Relaxed structures: Pd3Cu3Sn2

One point defect at a time was put into Pd3Cu3Sn2: Pd-on-Cu antisite (site 1 of 2); Pd vacancy (site 2 of 2); Cu-on-Pd antisite (site 2 of 2). The perfect cell has 32 atoms. Its lattice was held, and the atoms relaxed.

Pd3Cu3Sn2 (Pmm2), relaxed in r2SCAN:
{"group": "Pmm2", "cell": {"a": 4.506, "b": 5.768, "c": 4.649}, "sites": [["Cu", "1c", 0.5, 0, 0.6805], ["Cu", "2g", 0, 0.2367, 0.8262], ["Pd", "1b", 0, 0.5, 0.3402], ["Pd", "2h", 0.5, 0.2434, 0.1634], ["Sn", "1a", 0, 0, 0.3235], ["Sn", "1d", 0.5, 0.5, 0.6765]]}

A neutral Pd-on-Cu antisite (site 1 of 2) in Pd3Cu3Sn2 (Pmm2), 32-atom cell, relaxed in r2SCAN:
{"group": "Imm2", "cell": {"a": 9.012, "b": 11.537, "c": 9.298}, "sites": [["Cu", "2a", 0, 0, 0.09], ["Cu", "2a", 0, 0, 0.5906], ["Cu", "2b", 0, 0.5, 0.5888], ["Cu", "8e", 0.248, 0.1205, 0.6661], ["Cu", "8e", 0.248, 0.119, 0.1611], ["Pd", "2b", 0, 0.5, 0.0868], ["Pd", "4d", 0, 0.121, 0.3312], ["Pd", "4d", 0, 0.1217, 0.8333], ["Pd", "4d", 0, 0.3761, 0.3412], ["Pd", "4d", 0, 0.3767, 0.8229], ["Pd", "8e", 0.248, 0.2527, 0.92], ["Sn", "4c", 0.2486, 0.5, 0.9107], ["Sn", "4c", 0.2498, 0, 0.9115], ["Sn", "4d", 0, 0.2469, 0.5873], ["Sn", "4d", 0, 0.2529, 0.0895]]}

A neutral Pd-on-Cu antisite (site 1 of 2) in Pd3Cu3Sn2 (Pmm2), 32-atom cell, relaxed in PBEsol:
{"group": "Imm2", "cell": {"a": 8.96, "b": 11.423, "c": 9.271}, "sites": [["Cu", "2a", 0, 0, 0.5888], ["Cu", "2b", 0, 0.5, 0.09], ["Cu", "2b", 0, 0.5, 0.5907], ["Cu", "8e", 0.2482, 0.3801, 0.1622], ["Cu", "8e", 0.2483, 0.3788, 0.6668], ["Pd", "2a", 0, 0, 0.0869], ["Pd", "4d", 0, 0.1234, 0.8231], ["Pd", "4d", 0, 0.1239, 0.3402], ["Pd", "4d", 0, 0.3781, 0.8327], ["Pd", "4d", 0, 0.3787, 0.3309], ["Pd", "8e", 0.2481, 0.2477, 0.9187], ["Sn", "4c", 0.2488, 0, 0.912], ["Sn", "4c", 0.2498, 0.5, 0.9128], ["Sn", "4d", 0, 0.2474, 0.0884], ["Sn", "4d", 0, 0.2528, 0.5864]]}

A neutral Pd vacancy (site 2 of 2) in Pd3Cu3Sn2 (Pmm2), 32-atom cell, relaxed in r2SCAN:
{"group": "Imm2", "cell": {"a": 9.012, "b": 11.537, "c": 9.298}, "sites": [["Cu", "4d", 0, 0.1302, 0.911], ["Cu", "4d", 0, 0.1449, 0.4068], ["Cu", "4d", 0, 0.3715, 0.915], ["Cu", "4d", 0, 0.3796, 0.4157], ["Cu", "8e", 0.2476, 0.2497, 0.8413], ["Pd", "2a", 0, 0, 0.1701], ["Pd", "2b", 0, 0.5, 0.1649], ["Pd", "2b", 0, 0.5, 0.6752], ["Pd", "8e", 0.2398, 0.1257, 0.5844], ["Pd", "8e", 0.2478, 0.1291, 0.0824], ["Sn", "4c", 0.2424, 0, 0.8351], ["Sn", "4c", 0.2456, 0, 0.3397], ["Sn", "4d", 0, 0.2522, 0.6618], ["Sn", "4d", 0, 0.2557, 0.1597]]}

A neutral Pd vacancy (site 2 of 2) in Pd3Cu3Sn2 (Pmm2), 32-atom cell, relaxed in PBEsol:
{"group": "Imm2", "cell": {"a": 8.96, "b": 11.423, "c": 9.271}, "sites": [["Cu", "4d", 0, 0.1302, 0.9128], ["Cu", "4d", 0, 0.1413, 0.4084], ["Cu", "4d", 0, 0.3719, 0.9156], ["Cu", "4d", 0, 0.3788, 0.4162], ["Cu", "8e", 0.2479, 0.2498, 0.8411], ["Pd", "2a", 0, 0, 0.1678], ["Pd", "2b", 0, 0.5, 0.1648], ["Pd", "2b", 0, 0.5, 0.6734], ["Pd", "8e", 0.2411, 0.1256, 0.5836], ["Pd", "8e", 0.2484, 0.129, 0.0818], ["Sn", "4c", 0.2419, 0, 0.834], ["Sn", "4c", 0.2462, 0, 0.3382], ["Sn", "4d", 0, 0.2509, 0.6629], ["Sn", "4d", 0, 0.2551, 0.1618]]}

A neutral Cu-on-Pd antisite (site 2 of 2) in Pd3Cu3Sn2 (Pmm2), 32-atom cell, relaxed in r2SCAN:
{"group": "Imm2", "cell": {"a": 9.012, "b": 11.537, "c": 9.298}, "sites": [["Cu", "2b", 0, 0.5, 0.6574], ["Cu", "4d", 0, 0.1288, 0.4136], ["Cu", "4d", 0, 0.13, 0.9157], ["Cu", "4d", 0, 0.3638, 0.4113], ["Cu", "4d", 0, 0.3755, 0.9074], ["Cu", "8e", 0.2496, 0.2486, 0.8417], ["Pd", "2a", 0, 0, 0.167], ["Pd", "2a", 0, 0, 0.6724], ["Pd", "2b", 0, 0.5, 0.17], ["Pd", "8e", 0.2412, 0.3746, 0.5851], ["Pd", "8e", 0.2481, 0.3703, 0.0819], ["Sn", "4c", 0.2486, 0.5, 0.3386], ["Sn", "4c", 0.2498, 0.5, 0.8391], ["Sn", "4d", 0, 0.2465, 0.6637], ["Sn", "4d", 0, 0.2477, 0.1597]]}

A neutral Cu-on-Pd antisite (site 2 of 2) in Pd3Cu3Sn2 (Pmm2), 32-atom cell, relaxed in PBEsol:
{"group": "Imm2", "cell": {"a": 8.96, "b": 11.423, "c": 9.271}, "sites": [["Cu", "2b", 0, 0.5, 0.6565], ["Cu", "4d", 0, 0.1286, 0.4146], ["Cu", "4d", 0, 0.1291, 0.9164], ["Cu", "4d", 0, 0.366, 0.4125], ["Cu", "4d", 0, 0.3757, 0.9088], ["Cu", "8e", 0.2495, 0.2487, 0.8416], ["Pd", "2a", 0, 0, 0.1663], ["Pd", "2a", 0, 0, 0.6704], ["Pd", "2b", 0, 0.5, 0.1682], ["Pd", "8e", 0.242, 0.3746, 0.5844], ["Pd", "8e", 0.2483, 0.3705, 0.0815], ["Sn", "4c", 0.2489, 0.5, 0.3373], ["Sn", "4c", 0.2498, 0.5, 0.838], ["Sn", "4d", 0, 0.247, 0.6651], ["Sn", "4d", 0, 0.2479, 0.1614]]}
